Relaxed structures: MgO2

In MgO2, one Mg atom in 8 was replaced by P, Br or Ta. All runs used one cell of 24 atoms, in which the atoms and the lattice relaxed.

MgO2 (Pa-3), relaxed in GAM (VASP):
{"group": "Pa-3", "cell": {"a": 4.892}, "sites": [["Mg", "4a", 0, 0, 0], ["O", "8c", 0.0874, 0.5874, 0.9126]]}

P substituting for Mg in MgO2 (Pa-3), 1 in 8, spin-polarized, relaxed in r2SCAN (VASP):
{"group": "R-3", "cell": {"a": 6.788, "c": 16.61}, "sites": [["Mg", "3b", 0, 0, 0.5], ["Mg", "9d", 0, 0.5, 0.5], ["Mg", "9e", 0, 0.5, 0], ["O", "6c", 0, 0, 0.2067], ["O", "6c", 0, 0, 0.2962], ["O", "18f", 0.0194, 0.2205, 0.0569], ["O", "18f", 0.023, 0.2635, 0.5654], ["P", "3a", 0, 0, 0]]}

P substituting for Mg in MgO2 (Pa-3), 1 in 8, spin-polarized, relaxed in PBEsol (VASP):
{"group": "R-3", "cell": {"a": 6.798, "c": 16.646}, "sites": [["Mg", "3b", 0, 0, 0.5], ["Mg", "9d", 0, 0.5, 0.5], ["Mg", "9e", 0, 0.5, 0], ["O", "6c", 0, 0, 0.2073], ["O", "6c", 0, 0, 0.296], ["O", "18f", 0.0205, 0.2214, 0.057], ["O", "18f", 0.0253, 0.2652, 0.5656], ["P", "3a", 0, 0, 0]]}

P substituting for Mg in MgO2 (Pa-3), 1 in 8, spin-polarized, relaxed in GAM (VASP):
{"group": "R-3", "cell": {"a": 6.91, "c": 16.841}, "sites": [["Mg", "3b", 0, 0, 0.5], ["Mg", "9d", 0, 0.5, 0.5], ["Mg", "9e", 0, 0.5, 0], ["O", "6c", 0, 0, 0.209], ["O", "6c", 0, 0, 0.2955], ["O", "18f", 0.0165, 0.2611, 0.5644], ["O", "18f", 0.0194, 0.2175, 0.0561], ["P", "3a", 0, 0, 0]]}

Br substituting for Mg in MgO2 (Pa-3), 1 in 8, spin-polarized, relaxed in r2SCAN (VASP):
{"group": "R-3", "cell": {"a": 6.978, "c": 17.271}, "sites": [["Br", "3a", 0, 0, 0], ["Mg", "3b", 0, 0, 0.5], ["Mg", "9d", 0, 0.5, 0.5], ["Mg", "9e", 0, 0.5, 0], ["O", "6c", 0, 0, 0.2047], ["O", "6c", 0, 0, 0.2924], ["O", "18f", 0.0195, 0.6127, 0.7456], ["O", "18f", 0.0457, 0.7785, 0.5686]]}

Br substituting for Mg in MgO2 (Pa-3), 1 in 8, spin-polarized, relaxed in PBEsol (VASP):
{"group": "R-3", "cell": {"a": 6.982, "c": 17.315}, "sites": [["Br", "3a", 0, 0, 0], ["Mg", "3b", 0, 0, 0.5], ["Mg", "9d", 0, 0.5, 0.5], ["Mg", "9e", 0, 0.5, 0], ["O", "6c", 0, 0, 0.2053], ["O", "6c", 0, 0, 0.2921], ["O", "18f", 0.0199, 0.6114, 0.7456], ["O", "18f", 0.0458, 0.7788, 0.5686]]}

Br substituting for Mg in MgO2 (Pa-3), 1 in 8, spin-polarized, relaxed in GAM (VASP):
{"group": "R-3", "cell": {"a": 7.096, "c": 17.551}, "sites": [["Br", "3a", 0, 0, 0], ["Mg", "3b", 0, 0, 0.5], ["Mg", "9d", 0, 0.5, 0.5], ["Mg", "9e", 0, 0.5, 0], ["O", "6c", 0, 0, 0.2059], ["O", "6c", 0, 0, 0.2914], ["O", "18f", 0.0157, 0.6098, 0.7465], ["O", "18f", 0.0508, 0.7832, 0.5686]]}

Ta substituting for Mg in MgO2 (Pa-3), 1 in 8, spin-polarized, relaxed in r2SCAN (VASP):
24
Lattice="-4.9178 0.0576 -4.8962 4.9433 0.0148 -4.9214 4.9521 -4.9244 0.0237" pbc="T T T"
O 0.377 -0.335 -7.876
O 2.019 -2.838 -7.802
Mg 4.95 -2.432 -7.357
Mg 2.451 0.014 -7.351
Mg 2.513 -4.834 -7.342
O 4.533 -4.447 -6.873
O 2.923 -2.02 -6.918
O 0.64 -1.781 -5.583
O 1.847 -4.315 -5.451
O 6.977 -4.449 -5.3
O 5.333 -1.924 -5.282
Ta 0.057 -4.674 -5.036
Mg 2.428 -2.432 -4.917
Mg 0.029 -0.014 -4.863
Mg -2.37 -2.409 -4.846
O 2.934 -0.434 -4.552
O 4.472 -2.848 -4.477
O -0.522 -3.096 -4.239
O -1.791 -0.59 -4.223
O 0.674 -0.65 -3.04
O 2.05 -2.901 -2.86
Mg 4.9 -2.447 -2.469
O 2.89 -1.994 -1.994
O 4.289 -4.317 -1.824
